Computed properties of Ba2YS3 (P-3m1)

This crystal was derived from Ca2YS3 (P-3m1) by replacing Ca by Ba.

How was it computed?
The geometry is from r2SCAN (our DFT code, 500 eV cutoff) under symmetry constraints. Values from PBEsol (our DFT code) follow a separate relaxation.

Computing times, on virtual CPUs of a shared Intel Xeon server
Method | k-points | One run
r2SCAN (our DFT code) | 12×12×4 | 1.7 min on 1 CPU
PBEsol (our DFT code) | 12×12×4 | 42 s on 1 CPU
TPSS (VASP) | 12×12×4 | not given
OFR2 (VASP) | 12×12×4 | not given
HSE06 (our DFT code) | 10×10×3 | 64 s on 4 CPUs
HSEsol (our DFT code) | 10×10×3 | 61 s on 4 CPUs
One run is the wall time to compute the 6-atom cell from scratch, at fixed geometry with those k-points, plus any analysis of its bands, orbitals and charges, which differs between methods.

The formation energy's elemental references include the S8 molecule. The plasma energy is the unscreened one, from the bands' slopes on the Fermi surface, which was sampled on a fine grid of its own, and not on the k-mesh. It is not the plasmon's energy, which is shifted by transitions between bands. Among metals that have been measured, Drude fits to optical data mostly come within 10% of such values for simple and noble metals. They are up to about 40% lower for transition metals and their compounds, and lower still for strongly correlated ones. The mean over directions is a root mean square, and can be far from the value in any one direction: here the values in the basal plane and along c differ by a factor of up to 2.1. The resistivity is only the part that phonons cause in a perfect, ordered crystal, by the Boltzmann equation with harmonic phonons and no thermal expansion. In tests, half of 74 compounds measured 1.1 to 2 times r2SCAN's value, or 1.2 to 2.1 times PBEsol's, in part from their defects. A quarter measured more, carbides often several times as much, and a few about a third less than was computed. The mean over directions is the inverse of the mean conductivity, and is near a polycrystal's value.

Where are the atoms?
The crystal is trigonal (P-3m1). Its primitive cell in POSCAR format:
Ba2YS3
1.0
4.2317 0 0
-2.1159 3.6648 0
0 0 10.861
S Ba Y
3 2 1
Direct
0 0 0.5
0.3333 0.6667 0.8659
0.6667 0.3333 0.1341
0.3333 0.6667 0.323
0.6667 0.3333 0.677
0 0 0

What does the calculation predict?
Property | Method and value
Formation energy (eV/atom) | r2SCAN gives −2.358, PBEsol gives −2.128
Volume per atom (Å³) | r2SCAN gives 28.07, PBEsol gives 26.89
Resistivity from phonons at 300 K (mean over directions), in μΩ cm | r2SCAN gives 35.3, PBEsol gives 32.2
Drude plasma energy (mean over directions), in eV | r2SCAN gives 3.05, PBEsol gives 3.16

It has no band gap in r2SCAN. It has none in HSE06 or HSEsol either.

What is known of its stability?
At 0 K, r2SCAN finds no imaginary vibration in a supercell of 192 atoms.